Relaxed structures: WAlO4

Films of WAlO4 were cut with (001) or (010) faces. Each has the bulk's composition, and bare surfaces. Indices refer to the conventional cell of the ordered crystal (P21/c). On the tetragonal axes of the simpler crystal in which Al and W aren't told apart, (001) is of the type {101} and (010) is of the type {100}. The in-plane lattice was held at the bulk's, and all atoms relaxed.

The (001) surface of WAlO4 (P21/c), 10.0 Å film, relaxed in r2SCAN:
24
Lattice="4.5188 0.0001 0 -0.0001 5.3861 0 0 0 22.0142" pbc="T T F"
O 3.587 3.764 6.51
O 3.218 1.169 6.62
W 2.516 5.023 7.228
Al 4.414 2.437 7.481
O 0.875 0.85 7.969
O 1.316 3.475 8.033
O 3.114 4.908 9.032
O 3.58 2.25 9.102
W 0.098 0.682 9.738
Al 2.185 3.38 9.701
O 1.392 1.869 10.533
O 0.858 4.544 10.517
O 3.651 0.754 11.481
O 3.117 3.464 11.496
W 2.357 1.941 12.275
Al 4.445 4.628 12.312
O 1.321 0.372 12.912
O 0.854 3.101 12.981
O 3.134 1.773 14.045
O 3.575 4.534 13.981
Al 2.154 0.186 14.533
W 0.257 2.985 14.786
O 0.958 1.453 15.394
O 1.327 4.244 15.504

The (001) surface of WAlO4 (P21/c), 10.0 Å film, relaxed in PBEsol:
24
Lattice="4.5125 -0.0001 0 -0.0002 5.3974 0 0 0 22.0142" pbc="T T F"
O 3.565 3.801 6.517
O 3.211 1.166 6.618
W 2.487 5.049 7.272
Al 4.392 2.451 7.473
O 0.884 0.872 7.934
O 1.305 3.511 8.027
O 3.128 4.922 9.035
O 3.573 2.258 9.097
W 0.112 0.699 9.74
Al 2.189 3.392 9.723
O 1.396 1.871 10.546
O 0.87 4.551 10.516
O 3.652 0.757 11.468
O 3.126 3.474 11.498
W 2.369 1.929 12.274
Al 4.445 4.634 12.29
O 1.317 0.37 12.916
O 0.872 3.103 12.978
O 3.561 4.515 13.987
O 3.141 1.756 14.08
Al 2.136 0.177 14.541
W 0.231 2.977 14.742
O 0.955 1.462 15.396
O 1.309 4.225 15.496

The (010) surface of WAlO4 (P21/c), 9.0 Å film, relaxed in r2SCAN:
24
Lattice="5.4875 0.0021 0 -2.2561 4.8908 0 0 0 21.6132" pbc="T T F"
O 2.983 1.524 6.411
O -0.769 4.026 6.426
W 4.161 2.554 7.295
Al 2.684 0.063 7.591
O 4.322 0.69 8.242
O 0.465 3.194 8.264
O 1.524 0.759 8.78
O 3.183 3.185 8.796
Al 5.431 0.079 9.608
W 1.56 2.518 9.712
O -0.032 1.679 10.51
O 1.647 4.205 10.57
O -1.097 4.204 11.042
O 2.711 1.68 11.102
W 4.303 2.519 11.901
Al 2.686 0.078 12.006
O 4.267 0.76 12.832
O 0.439 3.185 12.817
O 3.208 3.196 13.348
O 1.577 0.69 13.371
Al 5.427 0.065 14.022
W 1.417 2.554 14.318
O 0.238 1.524 15.201
O 1.976 4.027 15.187

The (010) surface of WAlO4 (P21/c), 9.0 Å film, relaxed in PBEsol:
24
Lattice="5.4869 -0.0013 0 -2.2588 4.902 0 0 0 21.6132" pbc="T T F"
O 2.981 1.53 6.418
O -0.777 4.021 6.431
W 4.157 2.552 7.321
Al 2.683 0.058 7.601
O 4.339 0.696 8.231
O 0.457 3.185 8.263
O 1.527 0.762 8.788
O 3.179 3.194 8.796
Al 5.439 0.073 9.623
W 1.556 2.524 9.729
O -0.046 1.685 10.506
O 1.641 4.235 10.564
O -1.103 4.236 11.049
O 2.697 1.684 11.106
W 4.299 2.524 11.884
Al 2.696 0.074 11.989
O 4.27 0.761 12.824
O 0.436 3.194 12.816
O 3.201 3.184 13.35
O 1.596 0.697 13.381
Al 5.426 0.056 14.012
W 1.413 2.552 14.291
O 0.239 1.529 15.195
O 1.964 4.02 15.181
